Relaxed structures: LiF

Hydrostatic pressure was applied to LiF. The atoms and the lattice relaxed at each pressure.

LiF (Fm-3m), relaxed in r2SCAN+D3(BJ) (GPAW):
{"group": "Fm-3m", "cell": {"a": 4.004}, "sites": [["F", "4b", 0, 0, 0.5], ["Li", "4a", 0, 0, 0]]}

LiF (Fm-3m), at 5 GPa, relaxed in PBEsol (VASP):
{"group": "Fm-3m", "cell": {"a": 3.925}, "sites": [["F", "4b", 0, 0, 0.5], ["Li", "4a", 0, 0, 0]]}

LiF (Fm-3m), at 5 GPa, relaxed in PBE (Quantum ESPRESSO):
{"group": "Fm-3m", "cell": {"a": 3.978}, "sites": [["F", "4b", 0, 0, 0.5], ["Li", "4a", 0, 0, 0]]}

LiF (Fm-3m), at 5 GPa, relaxed in r2SCAN+D3(BJ) (GPAW):
{"group": "Fm-3m", "cell": {"a": 3.929}, "sites": [["F", "4b", 0, 0, 0.5], ["Li", "4a", 0, 0, 0]]}

LiF (Fm-3m), at 10 GPa, relaxed in PBEsol (VASP):
{"group": "Fm-3m", "cell": {"a": 3.863}, "sites": [["F", "4b", 0, 0, 0.5], ["Li", "4a", 0, 0, 0]]}

LiF (Fm-3m), at 10 GPa, relaxed in PBE (Quantum ESPRESSO):
{"group": "Fm-3m", "cell": {"a": 3.911}, "sites": [["F", "4b", 0, 0, 0.5], ["Li", "4a", 0, 0, 0]]}

LiF (Fm-3m), at 10 GPa, relaxed in r2SCAN+D3(BJ) (GPAW):
{"group": "Fm-3m", "cell": {"a": 3.87}, "sites": [["F", "4b", 0, 0, 0.5], ["Li", "4a", 0, 0, 0]]}

LiF (Fm-3m), at 15 GPa, relaxed in PBEsol (VASP):
{"group": "Fm-3m", "cell": {"a": 3.811}, "sites": [["F", "4b", 0, 0, 0.5], ["Li", "4a", 0, 0, 0]]}

LiF (Fm-3m), at 15 GPa, relaxed in PBE (Quantum ESPRESSO):
{"group": "Fm-3m", "cell": {"a": 3.855}, "sites": [["F", "4b", 0, 0, 0.5], ["Li", "4a", 0, 0, 0]]}

LiF (Fm-3m), at 15 GPa, relaxed in r2SCAN+D3(BJ) (GPAW):
{"group": "Fm-3m", "cell": {"a": 3.822}, "sites": [["F", "4b", 0, 0, 0.5], ["Li", "4a", 0, 0, 0]]}

LiF (Fm-3m), at 20 GPa, relaxed in PBEsol (VASP):
{"group": "Fm-3m", "cell": {"a": 3.767}, "sites": [["F", "4b", 0, 0, 0.5], ["Li", "4a", 0, 0, 0]]}

LiF (Fm-3m), at 20 GPa, relaxed in PBE (Quantum ESPRESSO):
{"group": "Fm-3m", "cell": {"a": 3.807}, "sites": [["F", "4b", 0, 0, 0.5], ["Li", "4a", 0, 0, 0]]}

LiF (Fm-3m), at 20 GPa, relaxed in r2SCAN+D3(BJ) (GPAW):
{"group": "Fm-3m", "cell": {"a": 3.782}, "sites": [["F", "4b", 0, 0, 0.5], ["Li", "4a", 0, 0, 0]]}
